Relaxed structures: BaSnF6

Biaxial strain was applied to BaSnF6 in the (001) plane. Positive strain is tensile. Indices refer to the conventional cell of the ordered crystal (Fm-3m). The atoms and the rest of the lattice relaxed, so that the only stress is the imposed one.

BaSnF6 (Fm-3m), relaxed in PBEsol+D3 (SIESTA):
{"group": "Fm-3m", "cell": {"a": 9.103}, "sites": [["Ba", "4a", 0, 0, 0], ["F", "24e", 0, 0, 0.2803], ["Sn", "4b", 0, 0, 0.5]]}

BaSnF6 (Fm-3m), -1.6% biaxial strain in the (001) plane, relaxed in r2SCAN (our DFT code):
{"group": "I4/mmm", "cell": {"a": 6.345, "c": 9.144}, "sites": [["Ba", "2a", 0, 0, 0], ["F", "4e", 0, 0, 0.2843], ["F", "8h", 0.2184, 0.2184, 0.5], ["Sn", "2b", 0, 0, 0.5]]}

BaSnF6 (Fm-3m), -1.6% biaxial strain in the (001) plane, relaxed in PBEsol (our DFT code):
{"group": "I4/mmm", "cell": {"a": 6.317, "c": 9.105}, "sites": [["Ba", "2a", 0, 0, 0], ["F", "4e", 0, 0, 0.2825], ["F", "8h", 0.2203, 0.2203, 0.5], ["Sn", "2b", 0, 0, 0.5]]}

BaSnF6 (Fm-3m), -1.6% biaxial strain in the (001) plane, relaxed in HSE06 (our DFT code):
{"group": "I4/mmm", "cell": {"a": 6.346, "c": 9.149}, "sites": [["Ba", "2a", 0, 0, 0], ["F", "4e", 0, 0, 0.2847], ["F", "8h", 0.2183, 0.2183, 0.5], ["Sn", "2b", 0, 0, 0.5]]}

BaSnF6 (Fm-3m), -1.6% biaxial strain in the (001) plane, relaxed in PBEsol+D3 (SIESTA):
{"group": "I4/mmm", "cell": {"a": 6.334, "c": 9.123}, "sites": [["Ba", "2a", 0, 0, 0], ["F", "4e", 0, 0, 0.2808], ["F", "8h", 0.2218, 0.2218, 0.5], ["Sn", "2b", 0, 0, 0.5]]}

BaSnF6 (Fm-3m), -0.8% biaxial strain in the (001) plane, relaxed in r2SCAN (our DFT code):
{"group": "I4/mmm", "cell": {"a": 6.397, "c": 9.131}, "sites": [["Ba", "2a", 0, 0, 0], ["F", "4e", 0, 0, 0.284], ["F", "8h", 0.2174, 0.2174, 0.5], ["Sn", "2b", 0, 0, 0.5]]}

BaSnF6 (Fm-3m), -0.8% biaxial strain in the (001) plane, relaxed in PBEsol (our DFT code):
{"group": "I4/mmm", "cell": {"a": 6.368, "c": 9.092}, "sites": [["Ba", "2a", 0, 0, 0], ["F", "4e", 0, 0, 0.2822], ["F", "8h", 0.2192, 0.2192, 0.5], ["Sn", "2b", 0, 0, 0.5]]}

BaSnF6 (Fm-3m), -0.8% biaxial strain in the (001) plane, relaxed in HSE06 (our DFT code):
{"group": "I4/mmm", "cell": {"a": 6.398, "c": 9.135}, "sites": [["Ba", "2a", 0, 0, 0], ["F", "4e", 0, 0, 0.2844], ["F", "8h", 0.2172, 0.2172, 0.5], ["Sn", "2b", 0, 0, 0.5]]}

BaSnF6 (Fm-3m), -0.8% biaxial strain in the (001) plane, relaxed in PBEsol+D3 (SIESTA):
{"group": "I4/mmm", "cell": {"a": 6.385, "c": 9.112}, "sites": [["Ba", "2a", 0, 0, 0], ["F", "4e", 0, 0, 0.2805], ["F", "8h", 0.2208, 0.2208, 0.5], ["Sn", "2b", 0, 0, 0.5]]}

BaSnF6 (Fm-3m), +0.8% biaxial strain in the (001) plane, relaxed in r2SCAN (our DFT code):
{"group": "I4/mmm", "cell": {"a": 6.5, "c": 9.106}, "sites": [["Ba", "2a", 0, 0, 0], ["F", "4e", 0, 0, 0.2834], ["F", "8h", 0.2151, 0.2151, 0.5], ["Sn", "2b", 0, 0, 0.5]]}

BaSnF6 (Fm-3m), +0.8% biaxial strain in the (001) plane, relaxed in PBEsol (our DFT code):
{"group": "I4/mmm", "cell": {"a": 6.471, "c": 9.066}, "sites": [["Ba", "2a", 0, 0, 0], ["F", "4e", 0, 0, 0.2815], ["F", "8h", 0.217, 0.217, 0.5], ["Sn", "2b", 0, 0, 0.5]]}

BaSnF6 (Fm-3m), +0.8% biaxial strain in the (001) plane, relaxed in HSE06 (our DFT code):
{"group": "I4/mmm", "cell": {"a": 6.501, "c": 9.108}, "sites": [["Ba", "2a", 0, 0, 0], ["F", "4e", 0, 0, 0.2836], ["F", "8h", 0.2148, 0.2148, 0.5], ["Sn", "2b", 0, 0, 0.5]]}

BaSnF6 (Fm-3m), +0.8% biaxial strain in the (001) plane, relaxed in PBEsol+D3 (SIESTA):
{"group": "I4/mmm", "cell": {"a": 6.488, "c": 9.094}, "sites": [["Ba", "2a", 0, 0, 0], ["F", "4e", 0, 0, 0.28], ["F", "8h", 0.2187, 0.2187, 0.5], ["Sn", "2b", 0, 0, 0.5]]}

BaSnF6 (Fm-3m), +1.6% biaxial strain in the (001) plane, relaxed in r2SCAN (our DFT code):
{"group": "I4/mmm", "cell": {"a": 6.552, "c": 9.094}, "sites": [["Ba", "2a", 0, 0, 0], ["F", "4e", 0, 0, 0.283], ["F", "8h", 0.2139, 0.2139, 0.5], ["Sn", "2b", 0, 0, 0.5]]}

BaSnF6 (Fm-3m), +1.6% biaxial strain in the (001) plane, relaxed in PBEsol (our DFT code):
{"group": "I4/mmm", "cell": {"a": 6.523, "c": 9.055}, "sites": [["Ba", "2a", 0, 0, 0], ["F", "4e", 0, 0, 0.2811], ["F", "8h", 0.2157, 0.2157, 0.5], ["Sn", "2b", 0, 0, 0.5]]}

BaSnF6 (Fm-3m), +1.6% biaxial strain in the (001) plane, relaxed in HSE06 (our DFT code):
{"group": "I4/mmm", "cell": {"a": 6.553, "c": 9.095}, "sites": [["Ba", "2a", 0, 0, 0], ["F", "4e", 0, 0, 0.2832], ["F", "8h", 0.2135, 0.2135, 0.5], ["Sn", "2b", 0, 0, 0.5]]}

BaSnF6 (Fm-3m), +1.6% biaxial strain in the (001) plane, relaxed in PBEsol+D3 (SIESTA):
{"group": "I4/mmm", "cell": {"a": 6.54, "c": 9.083}, "sites": [["Ba", "2a", 0, 0, 0], ["F", "4e", 0, 0, 0.2796], ["F", "8h", 0.2175, 0.2175, 0.5], ["Sn", "2b", 0, 0, 0.5]]}

BaSnF6 (Fm-3m), +1.6% biaxial strain in the (001) plane, other dimensions held, relaxed in r2SCAN (our DFT code):
{"group": "I4/mmm", "cell": {"a": 6.552, "c": 9.12}, "sites": [["Ba", "2a", 0, 0, 0], ["F", "4e", 0, 0, 0.2834], ["F", "8h", 0.2139, 0.2139, 0.5], ["Sn", "2b", 0, 0, 0.5]]}

BaSnF6 (Fm-3m), +1.6% biaxial strain in the (001) plane, other dimensions held, relaxed in PBEsol (our DFT code):
{"group": "I4/mmm", "cell": {"a": 6.523, "c": 9.079}, "sites": [["Ba", "2a", 0, 0, 0], ["F", "4e", 0, 0, 0.2815], ["F", "8h", 0.2158, 0.2158, 0.5], ["Sn", "2b", 0, 0, 0.5]]}

BaSnF6 (Fm-3m), +1.6% biaxial strain in the (001) plane, other dimensions held, relaxed in HSE06 (our DFT code):
{"group": "I4/mmm", "cell": {"a": 6.553, "c": 9.121}, "sites": [["Ba", "2a", 0, 0, 0], ["F", "4e", 0, 0, 0.2837], ["F", "8h", 0.2135, 0.2135, 0.5], ["Sn", "2b", 0, 0, 0.5]]}

BaSnF6 (Fm-3m), +1.6% biaxial strain in the (001) plane, other dimensions held, relaxed in PBEsol+D3 (SIESTA):
{"group": "I4/mmm", "cell": {"a": 6.54, "c": 9.103}, "sites": [["Ba", "2a", 0, 0, 0], ["F", "4e", 0, 0, 0.2799], ["F", "8h", 0.2175, 0.2175, 0.5], ["Sn", "2b", 0, 0, 0.5]]}
